Relaxed structures: CuSbS2

A uniaxial stress strained CuSbS2 along [100]. Positive strain is tensile. The atoms and the rest of the lattice relaxed, so that the only stress is the imposed one.

CuSbS2 (Pnma), -1.5% uniaxial strain along [100], relaxed in r2SCAN:
{"group": "Pnma", "cell": {"a": 5.992, "b": 3.8, "c": 14.616}, "sites": [["Cu", "4c", 0.2454, 0.25, 0.8265], ["S", "4c", 0.1248, 0.25, 0.6781], ["S", "4c", 0.1257, 0.75, 0.9008], ["Sb", "4c", 0.2276, 0.75, 0.5663]]}

CuSbS2 (Pnma), -1.5% uniaxial strain along [100], relaxed in PBEsol:
{"group": "Pnma", "cell": {"a": 5.922, "b": 3.774, "c": 14.198}, "sites": [["Cu", "4c", 0.2459, 0.25, 0.8285], ["S", "4c", 0.1256, 0.25, 0.6776], ["S", "4c", 0.1279, 0.75, 0.9042], ["Sb", "4c", 0.2202, 0.75, 0.5595]]}

CuSbS2 (Pnma), +1.5% uniaxial strain along [100], relaxed in r2SCAN:
{"group": "Pnma", "cell": {"a": 6.174, "b": 3.783, "c": 14.505}, "sites": [["Cu", "4c", 0.2478, 0.25, 0.826], ["S", "4c", 0.119, 0.25, 0.678], ["S", "4c", 0.1198, 0.75, 0.8995], ["Sb", "4c", 0.2322, 0.75, 0.566]]}

CuSbS2 (Pnma), +1.5% uniaxial strain along [100], relaxed in PBEsol:
{"group": "Pnma", "cell": {"a": 6.102, "b": 3.756, "c": 14.078}, "sites": [["Cu", "4c", 0.2477, 0.25, 0.8279], ["S", "4c", 0.1182, 0.25, 0.6775], ["S", "4c", 0.1217, 0.75, 0.9031], ["Sb", "4c", 0.2242, 0.75, 0.5588]]}

CuSbS2 (Pnma), +3% uniaxial strain along [100], relaxed in r2SCAN:
{"group": "Pnma", "cell": {"a": 6.265, "b": 3.776, "c": 14.448}, "sites": [["Cu", "4c", 0.2493, 0.25, 0.8258], ["S", "4c", 0.1167, 0.25, 0.6779], ["S", "4c", 0.1172, 0.75, 0.8989], ["Sb", "4c", 0.2346, 0.75, 0.5658]]}

CuSbS2 (Pnma), +3% uniaxial strain along [100], relaxed in PBEsol:
{"group": "Pnma", "cell": {"a": 6.193, "b": 3.748, "c": 14.016}, "sites": [["Cu", "4c", 0.2489, 0.25, 0.8277], ["S", "4c", 0.1151, 0.25, 0.6775], ["S", "4c", 0.119, 0.75, 0.9026], ["Sb", "4c", 0.2263, 0.75, 0.5585]]}

CuSbS2 (Pnma), +3% uniaxial strain along [100], relaxed in r2SCAN+rVV10:
{"group": "Pnma", "cell": {"a": 6.227, "b": 3.757, "c": 14.293}, "sites": [["Cu", "4c", 0.2483, 0.25, 0.826], ["S", "4c", 0.1159, 0.25, 0.6774], ["S", "4c", 0.116, 0.75, 0.9001], ["Sb", "4c", 0.2304, 0.75, 0.5631]]}

CuSbS2 (Pnma), +3% uniaxial strain along [100], other dimensions held, relaxed in r2SCAN:
{"group": "Pnma", "cell": {"a": 6.265, "b": 3.792, "c": 14.562}, "sites": [["Cu", "4c", 0.2496, 0.25, 0.8257], ["S", "4c", 0.1179, 0.25, 0.6782], ["S", "4c", 0.1188, 0.75, 0.8981], ["Sb", "4c", 0.2365, 0.75, 0.5675]]}

CuSbS2 (Pnma), +3% uniaxial strain along [100], other dimensions held, relaxed in PBEsol:
{"group": "Pnma", "cell": {"a": 6.193, "b": 3.764, "c": 14.139}, "sites": [["Cu", "4c", 0.2496, 0.25, 0.8277], ["S", "4c", 0.1168, 0.25, 0.6778], ["S", "4c", 0.1211, 0.75, 0.9023], ["Sb", "4c", 0.2284, 0.75, 0.5601]]}
